Relaxed structures: LaPtAs

In LaPtAs, every Pt atom was replaced by Co or Pd. Each began in the structure of LaPtAs, and the atoms and the lattice relaxed within its symmetry.

LaPtAs (I41md), relaxed in PBEsol (our DFT code):
{"group": "I4_1md", "cell": {"a": 4.196, "c": 15.055}, "sites": [["As", "4a", 0, 0, 0.4174], ["La", "4a", 0, 0, 0.9997], ["Pt", "4a", 0, 0, 0.5826]]}

LaPtAs (I41md), relaxed in BEEF-vdW (VASP):
{"group": "I4_1md", "cell": {"a": 4.259, "c": 15.415}, "sites": [["As", "4a", 0, 0, 0.4175], ["La", "4a", 0, 0, 0.0002], ["Pt", "4a", 0, 0, 0.5821]]}

LaPtAs (I41md), relaxed in r2SCAN+rVV10 (our DFT code):
{"group": "I4_1md", "cell": {"a": 4.223, "c": 15.116}, "sites": [["As", "4a", 0, 0, 0.4171], ["La", "4a", 0, 0, 0.9999], ["Pt", "4a", 0, 0, 0.5828]]}

LaPtAs (I41md), relaxed in HSE06 (our DFT code):
{"group": "I4_1md", "cell": {"a": 4.231, "c": 15.121}, "sites": [["As", "4a", 0, 0, 0.4169], ["La", "4a", 0, 0, 0], ["Pt", "4a", 0, 0, 0.5828]]}

LaCoAs (I41md), relaxed in PBEsol (our DFT code):
{"group": "I4_1md", "cell": {"a": 4.111, "c": 13.944}, "sites": [["As", "4a", 0, 0, 0.4173], ["Co", "4a", 0, 0, 0.5862], ["La", "4a", 0, 0, 0.9963]]}

LaPdAs (I41md), relaxed in PBEsol (our DFT code):
{"group": "I4_1md", "cell": {"a": 4.178, "c": 15.136}, "sites": [["As", "4a", 0, 0, 0.4177], ["La", "4a", 0, 0, 0.9999], ["Pd", "4a", 0, 0, 0.5822]]}

LaPdAs (I41md), relaxed in BEEF-vdW (VASP):
{"group": "I4_1md", "cell": {"a": 4.243, "c": 15.561}, "sites": [["As", "4a", 0, 0, 0.4182], ["La", "4a", 0, 0, 0.9998], ["Pd", "4a", 0, 0, 0.5818]]}

LaPdAs (I41md), relaxed in r2SCAN+rVV10 (our DFT code):
{"group": "I4_1md", "cell": {"a": 4.205, "c": 15.256}, "sites": [["As", "4a", 0, 0, 0.4176], ["La", "4a", 0, 0, 0], ["Pd", "4a", 0, 0, 0.5821]]}

LaPdAs (I41md), relaxed in HSE06 (our DFT code):
{"group": "I4_1md", "cell": {"a": 4.214, "c": 15.288}, "sites": [["As", "4a", 0, 0, 0.4177], ["La", "4a", 0, 0, 0.9999], ["Pd", "4a", 0, 0, 0.5822]]}

LaCoAs (I41md), held on the lattice of LaPtAs, spin-polarized, relaxed in r2SCAN (our DFT code):
{"group": "I4_1md", "cell": {"a": 4.243, "c": 15.159}, "sites": [["As", "4a", 0, 0, 0.4194], ["Co", "4a", 0, 0, 0.5806], ["La", "4a", 0, 0, 0.9999]]}

LaCoAs (I41md), held on the lattice of LaPtAs, spin-polarized, relaxed in PBEsol (our DFT code):
{"group": "I4_1md", "cell": {"a": 4.195, "c": 15.055}, "sites": [["As", "4a", 0, 0, 0.4172], ["Co", "4a", 0, 0, 0.583], ["La", "4a", 0, 0, 0.9996]]}

LaCoAs (I41md), held on the lattice of LaPtAs, spin-polarized, relaxed in r2SCAN+rVV10 (our DFT code):
{"group": "I4_1md", "cell": {"a": 4.224, "c": 15.114}, "sites": [["As", "4a", 0, 0, 0.4193], ["Co", "4a", 0, 0, 0.5805], ["La", "4a", 0, 0, 0]]}

LaCoAs (I41md), held on the lattice of LaPtAs, spin-polarized, relaxed in HSE06 (our DFT code):
{"group": "I4_1md", "cell": {"a": 4.231, "c": 15.12}, "sites": [["As", "4a", 0, 0, 0.4194], ["Co", "4a", 0, 0, 0.581], ["La", "4a", 0, 0, 0.9993]]}
